ScVSi (Fmmm)

ScVSi was derived from ScNbSi (Fmmm; itself made from Hf2Ga by substitution) by replacing Nb by V.

Structure relaxed by r2SCAN in the program VASP. Also run on that structure: revTPSS (VASP). Relaxed separately: PBEsol (VASP) and the machine-learned potential SevenNet-0.

Computing times, on virtual CPUs of a shared Intel Xeon server
Method | k-points | One run
r2SCAN (VASP) | 10×10×10 | 3.8 min on 4 CPUs
PBEsol (VASP) | 10×10×10 | 4.4 min on 1 CPU
revTPSS (VASP) | 10×10×10 | 7.1 min on 2 CPUs
SevenNet-0 | n/a | under 1 s on 1 CPU
One run is the wall time to compute the 6-atom cell from scratch, at fixed geometry with those k-points, plus any analysis of its bands, orbitals and charges, which differs between methods.

The density of states is a broadened average over interpolated bands, and can be 20% or more from the value at the Fermi level itself.

data_ScVSi
_symmetry_space_group_name_H-M 'Fmmm'
_symmetry_Int_Tables_number 69
_cell_length_a 5.058
_cell_length_b 8.233
_cell_length_c 9.161
_cell_angle_alpha 90
_cell_angle_beta 90
_cell_angle_gamma 90
loop_
_atom_site_label
_atom_site_fract_x
_atom_site_fract_y
_atom_site_fract_z
Si1 0.25 0.25 0.25
Sc1 0 0.3362 0
V1 0 0 0.1465

At 0 K, SevenNet-0 finds no imaginary vibration in a supercell of 48 atoms.

Formation energy (eV/atom): r2SCAN gives −0.476, PBEsol gives −0.496, SevenNet-0 gives −0.452
Volume per atom (Å³): r2SCAN gives 15.89, PBEsol gives 15.56, SevenNet-0 gives 16.20
Bulk modulus (GPa): SevenNet-0 gives 123
Density of states at E_F (states/eV per atom): r2SCAN gives 0.43, PBEsol gives 0.56, revTPSS gives 0.51

It has no band gap in r2SCAN, and the states at the Fermi level are mainly V d and Sc d.